Relaxed structures: BaO

The outermost plane of Ba on both faces of a (10-10) film of BaO was replaced by Ca, Sr or Pb. The film has 8 atoms in its cell. They relaxed, at the in-plane lattice that an earlier step gave it.

A (10-10) film of BaO, about 8 Å thick, relaxed in PBEsol (VASP):
8
Lattice="4.4912 0 0 0 5.5231 0 0 0 18.1857" pbc="T T F"
Ba 2.246 0.29 6.448
O 2.246 3.051 6.741
O 0 0.29 7.605
Ba 0 3.051 7.854
Ba 0 0.29 10.332
O 0 3.051 10.58
O 2.246 0.29 11.445
Ba 2.246 3.051 11.738

A (10-10) film of BaO, about 8 Å thick, relaxed in PBEsol+SOC (our DFT code):
8
Lattice="4.4912 0 0 0 5.5231 0 0 0 18.1857" pbc="T T F"
Ba 2.246 0.29 6.453
O 2.246 3.051 6.745
O 0 0.29 7.607
Ba 0 3.051 7.855
Ba 0 0.29 10.331
O 0 3.051 10.579
O 2.246 0.29 11.441
Ba 2.246 3.051 11.733

A (10-10) film of BaO, about 8 Å thick, relaxed in r2SCAN (our DFT code):
8
Lattice="4.4912 0 0 0 5.5231 0 0 0 18.1857" pbc="T T F"
Ba 2.246 0.29 6.37
O 2.246 3.051 6.676
O 0 0.29 7.577
Ba 0 3.051 7.841
Ba 0 0.29 10.345
O 0 3.051 10.609
O 2.246 0.29 11.51
Ba 2.246 3.051 11.815

A (10-10) film of BaO, about 8 Å thick, with Ca for the outermost Ba, relaxed in PBEsol (VASP):
8
Lattice="4.4912 0 0 0 5.5231 0 0 0 18.282" pbc="T T F"
Ca 2.246 0.29 6.969
O 2.246 3.051 6.95
O 0 0.29 7.602
Ba 0 3.051 7.883
Ba 0 0.29 10.399
O 0 3.051 10.68
O 2.246 0.29 11.332
Ca 2.246 3.051 11.313

A (10-10) film of BaO, about 8 Å thick, with Ca for the outermost Ba, relaxed in PBEsol+SOC (our DFT code):
8
Lattice="4.4912 0 0 0 5.5231 0 0 0 18.282" pbc="T T F"
Ca 2.246 0.29 6.979
O 2.246 3.051 6.959
O 0 0.29 7.601
Ba 0 3.051 7.885
Ba 0 0.29 10.397
O 0 3.051 10.681
O 2.246 0.29 11.323
Ca 2.246 3.051 11.303

A (10-10) film of BaO, about 8 Å thick, with Ca for the outermost Ba, relaxed in r2SCAN (our DFT code):
8
Lattice="4.4912 0 0 0 5.5231 0 0 0 18.282" pbc="T T F"
Ca 2.246 0.29 6.886
O 2.246 3.051 6.89
O 0 0.29 7.553
Ba 0 3.051 7.869
Ba 0 0.29 10.413
O 0 3.051 10.729
O 2.246 0.29 11.392
Ca 2.246 3.051 11.396

A (10-10) film of BaO, about 8 Å thick, with Sr for the outermost Ba, relaxed in PBEsol (VASP):
8
Lattice="4.4912 0 0 0 5.5231 0 0 0 18.282" pbc="T T F"
Sr 2.246 0.29 6.745
O 2.246 3.051 6.824
O 0 0.29 7.661
Ba 0 3.051 7.875
Ba 0 0.29 10.407
O 0 3.051 10.621
O 2.246 0.29 11.458
Sr 2.246 3.051 11.537

A (10-10) film of BaO, about 8 Å thick, with Sr for the outermost Ba, relaxed in PBEsol+SOC (our DFT code):
8
Lattice="4.4912 0 0 0 5.5231 0 0 0 18.282" pbc="T T F"
Sr 2.246 0.29 6.758
O 2.246 3.051 6.835
O 0 0.29 7.657
Ba 0 3.051 7.877
Ba 0 0.29 10.405
O 0 3.051 10.625
O 2.246 0.29 11.447
Sr 2.246 3.051 11.524

A (10-10) film of BaO, about 8 Å thick, with Sr for the outermost Ba, relaxed in r2SCAN (our DFT code):
8
Lattice="4.4912 0 0 0 5.5231 0 0 0 18.282" pbc="T T F"
Sr 2.246 0.29 6.676
O 2.246 3.051 6.769
O 0 0.29 7.619
Ba 0 3.051 7.862
Ba 0 0.29 10.42
O 0 3.051 10.663
O 2.246 0.29 11.513
Sr 2.246 3.051 11.606

A (10-10) film of BaO, about 8 Å thick, with Pb for the outermost Ba, relaxed in PBEsol (VASP):
8
Lattice="4.4912 0 0 0 5.5231 0 0 0 18.282" pbc="T T F"
Pb 2.246 0.29 6.686
O 2.246 3.051 6.858
O 0 0.29 7.676
Ba 0 3.051 7.841
Ba 0 0.29 10.441
O 0 3.051 10.606
O 2.246 0.29 11.424
Pb 2.246 3.051 11.596

A (10-10) film of BaO, about 8 Å thick, with Pb for the outermost Ba, relaxed in PBEsol+SOC (our DFT code):
8
Lattice="4.4912 0 0 0 5.5231 0 0 0 18.282" pbc="T T F"
Pb 2.246 0.29 6.695
O 2.246 3.051 6.858
O 0 0.29 7.687
Ba 0 3.051 7.836
Ba 0 0.29 10.446
O 0 3.051 10.595
O 2.246 0.29 11.424
Pb 2.246 3.051 11.587

A (10-10) film of BaO, about 8 Å thick, with Pb for the outermost Ba, relaxed in r2SCAN (our DFT code):
8
Lattice="4.4912 0 0 0 5.5231 0 0 0 18.282" pbc="T T F"
Pb 2.246 0.29 6.591
O 2.246 3.051 6.835
O 0 0.29 7.609
Ba 0 3.051 7.849
Ba 0 0.29 10.433
O 0 3.051 10.673
O 2.246 0.29 11.447
Pb 2.246 3.051 11.691
